Monoclinic InGa2Al2B3P8 from first principles

This crystal was built from Ga3Al2B3P8 (P222; itself made from Ga3AlN4 by substitution) by replacing 33.3% of the Ga by In in an ordered pattern.

The geometry is from r2SCAN (VASP, 520 eV cutoff) under symmetry constraints. Single-point runs followed with the hybrid HSE06 (VASP). Values from PBEsol (VASP) follow a separate relaxation.

Computing times, on virtual CPUs of a shared Intel Xeon server
Method | k-points | One run
r2SCAN (VASP) | 5×5×2 | 8.1 min on 4 CPUs
PBEsol (VASP) | 5×5×2 | 4.1 min on 1 CPU
MS2 (VASP) | 5×5×2 | 5.5 min on 2 CPUs
MGGAC (VASP) | 5×5×2 | 20 min on 1 CPU
HSE06 (VASP) | 3×3×1 | 78 s on 8 CPUs
DD-RSH-CAM (VASP) | 3×3×1 | 1.7 min on 8 CPUs
One run is the wall time to compute the 16-atom cell from scratch, at fixed geometry with those k-points, plus any analysis of its bands, orbitals and charges, which differs between methods. One run of DD-RSH-CAM (VASP) leaves out the run for its permittivity.

The formation energy's elemental references include orthorhombic P.

Band gap (eV): r2SCAN gives 0.93, HSE06 gives 1.41, PBEsol gives 0.54
Formation energy (eV/atom): r2SCAN gives −0.300, PBEsol gives −0.206
Volume per atom (Å³): r2SCAN gives 17.37, PBEsol gives 17.18
Harmonic-mean electron mass (m_e): r2SCAN gives 0.487, PBEsol gives 0.384

In r2SCAN the valence edge is mainly P p; the conduction edge is mainly B p and P s.

At 0 K, the machine-learned potential MACE-MPA-0 finds no imaginary vibration in a supercell of 64 atoms. Its r2SCAN energy of mixing from Ga3Al2B3P8 and In3Al2B3P8 in the P222 structure is +5 meV/atom.

The crystal is monoclinic (P2). Its primitive cell in extended XYZ format, in Å:
16
Lattice="5.1189 0.0009 0 0.0009 5.1155 0 0 0 10.6113" pbc="T T T"
B 2.559 0 0.056
B 0 2.558 0.056
B 2.559 0 5.242
Al 0 0 8.025
Al 0 0 2.6
P 3.858 1.309 1.131
P 1.261 3.807 1.131
P 3.914 3.867 9.601
P 1.206 1.249 9.601
P 3.76 1.069 6.451
P 1.36 4.047 6.451
P 3.697 3.963 4.039
P 1.423 1.153 4.039
In 2.56 2.558 8.006
Ga 0 2.558 5.261
Ga 2.56 2.558 2.589